Relaxed structures: Ta4CoP

Films of Ta4CoP with (101) faces were cut to different thicknesses. Each has the bulk's composition, and bare surfaces. The in-plane lattice was held at the bulk's, and all atoms relaxed.

The (101) surface of Ta4CoP (P4/mcc), 3.8 Å film, relaxed in r2SCAN:
12
Lattice="6.112 0 0 0 7.8728 0 0 0 15.6265" pbc="T T F"
P 2.993 3.244 6.472
Ta 0.978 4.845 6.73
Ta 3.962 0.774 6.764
Co 6.078 7.173 6.871
Ta 4.028 5.486 7.301
Ta 1.085 1.673 7.49
Ta 5.027 3.07 8.136
Ta 2.084 7.13 8.325
Co 0.034 5.443 8.756
Ta 2.15 3.969 8.863
Ta 5.133 7.77 8.896
P 3.119 1.499 9.155

The (101) surface of Ta4CoP (P4/mcc), 3.8 Å film, relaxed in PBEsol:
12
Lattice="6.0813 0 0 0 7.832 0 0 0 15.6265" pbc="T T F"
P 2.984 3.223 6.496
Ta 0.973 4.818 6.728
Ta 3.94 0.773 6.764
Co 6.043 7.134 6.87
Ta 4.002 5.458 7.301
Ta 1.082 1.663 7.481
Ta 5 3.055 8.146
Ta 2.079 7.092 8.326
Co 0.038 5.417 8.757
Ta 2.142 3.945 8.863
Ta 5.109 7.732 8.899
P 3.097 1.495 9.13

The (101) surface of Ta4CoP (P4/mcc), 5.7 Å film, relaxed in r2SCAN:
18
Lattice="6.112 0 0 0 7.8728 0 0 0 17.543" pbc="T T F"
P 2.994 3.364 6.569
Ta 4.136 0.697 6.708
Ta 0.92 4.941 6.691
Co 6.038 7.167 6.893
Ta 1.048 1.583 7.318
Ta 4.016 5.607 7.26
Ta 5.133 3.142 8.309
Ta 2.097 7.105 8.481
P 3.158 1.589 8.772
Co 0.002 5.525 8.772
Ta 2.097 3.946 9.062
Ta 5.133 0.036 9.234
Ta 1.048 1.595 10.225
Ta 4.016 5.444 10.283
Co 6.038 3.884 10.65
Ta 4.136 2.48 10.835
Ta 0.92 6.11 10.852
P 2.994 7.687 10.974

The (101) surface of Ta4CoP (P4/mcc), 5.7 Å film, relaxed in PBEsol:
18
Lattice="6.0813 0 0 0 7.832 0 0 0 17.543" pbc="T T F"
P 2.996 3.309 6.613
Ta 4.097 0.689 6.715
Ta 0.925 4.878 6.7
Co 6.011 7.117 6.888
Ta 1.043 1.578 7.321
Ta 3.988 5.565 7.269
Ta 5.108 3.125 8.322
Ta 2.085 7.068 8.478
P 3.13 1.581 8.772
Co 0.006 5.497 8.772
Ta 2.085 3.926 9.065
Ta 5.108 0.037 9.221
Ta 1.043 1.583 10.222
Ta 3.988 5.429 10.274
Co 6.011 3.877 10.655
Ta 4.097 2.472 10.828
Ta 0.925 6.116 10.843
P 2.996 7.685 10.93

The (101) surface of Ta4CoP (P4/mcc), 7.7 Å film, relaxed in r2SCAN:
24
Lattice="6.112 0 0 0 7.8728 0 0 0 19.4596" pbc="T T F"
P 3.01 3.365 6.593
Ta 4.147 0.77 6.696
Ta 0.906 4.868 6.719
Co 6.045 7.142 6.823
Ta 1.032 1.633 7.258
Ta 4.061 5.6 7.282
Ta 5.118 3.113 8.346
Ta 2.041 7.108 8.439
P 3.063 1.622 8.789
Co 6.105 5.507 8.78
Ta 2.069 3.996 9.083
Ta 5.153 7.867 9.098
Ta 0.959 1.619 10.361
Ta 4.043 5.49 10.377
Co 0.007 3.979 10.679
P 3.049 7.864 10.671
Ta 4.071 2.378 11.02
Ta 0.994 6.373 11.113
Ta 2.051 3.886 12.178
Ta 5.08 7.853 12.201
Co 0.067 2.344 12.637
Ta 5.206 4.618 12.741
Ta 1.965 0.843 12.763
P 3.102 6.121 12.866

The (101) surface of Ta4CoP (P4/mcc), 7.7 Å film, relaxed in PBEsol:
24
Lattice="6.0813 0 0 0 7.832 0 0 0 19.4596" pbc="T T F"
P 3.016 3.325 6.634
Ta 4.114 0.77 6.712
Ta 0.919 4.824 6.735
Co 6.018 7.101 6.834
Ta 1.033 1.626 7.269
Ta 4.04 5.566 7.295
Ta 5.096 3.095 8.355
Ta 2.027 7.072 8.445
P 3.047 1.613 8.794
Co 6.076 5.478 8.787
Ta 2.066 3.969 9.087
Ta 5.122 7.831 9.108
Ta 0.96 1.606 10.352
Ta 4.015 5.468 10.373
Co 0.005 3.958 10.672
P 3.034 7.824 10.666
Ta 4.054 2.365 11.015
Ta 0.986 6.342 11.104
Ta 2.041 3.87 12.165
Ta 5.048 7.81 12.191
Co 0.063 2.336 12.625
Ta 1.967 0.835 12.747
Ta 5.162 4.613 12.724
P 3.065 6.112 12.825
